Sc2CoCrO6 (R-3)

This crystal was derived from La2CoCrO6 (R-3) by replacing La by Sc.

We optimised the atoms and lattice with plane-wave PBEsol, keeping the symmetry. For comparison we relaxed it with the hybrid HSE06 and the machine-learned potential SevenNet-l3i5.

Computing times, on virtual CPUs of a shared Intel Xeon server
Method | k-points | One run
PBEsol | 7×7×7 | 80 s on 2 CPUs
HSE06 | 7×7×7 | 3.6 min on 16 CPUs
SevenNet-l3i5 | n/a | 1 s on 1 CPU
One run is the wall time to compute the 10-atom cell from scratch, at fixed geometry with those k-points, plus any analysis of its bands, orbitals and charges, which differs between methods.

Bulk Sc2CoCrO6 was computed with parallel spins. At its relaxed geometry under PBEsol, the lower of two antiparallel starts ends within 15 meV per magnetic atom, so the true order is left open.

Band gap (eV): PBEsol gives 0.68, HSE06 gives 3.64
Formation energy (eV/atom): PBEsol gives −2.495, HSE06 gives −2.703
Spin moment per atom (μB): PBEsol gives 0.30, HSE06 gives 0.30
Volume per atom (Å³): PBEsol gives 9.93, HSE06 gives 10.11, SevenNet-l3i5 gives 10.62
Bulk modulus (GPa): PBEsol gives 173, SevenNet-l3i5 gives 121
Shear modulus (GPa): PBEsol gives 86, SevenNet-l3i5 gives 60

In PBEsol the valence edge is mainly Cr d, Co d and O p; the conduction edge is mainly Co d and Cr d. r2SCAN in a DFT program has no result, as it didn't converge within the allowed steps. PBEsol+DMFT in the program w2dynamics has no result, as its moments came out too far above those with which the cell was relaxed.

At 0 K, SevenNet-l3i5 finds no imaginary vibration in a supercell of 80 atoms.

The crystal is trigonal, R-3 (No. 148, hexagonal axes), with a = 5.182 Å, c = 12.806 Å. Its sites are O 18f (0.3957, 0.0189, 0.2448); Cr 3b (0, 0, 1/2); Co 3a (0, 0, 0); Sc 6c (0, 0, 0.2158). Sc has 6 O at 2.04 to 2.24 Å; Cr has 6 O at 1.96 Å; Co has 6 O at 1.90 Å.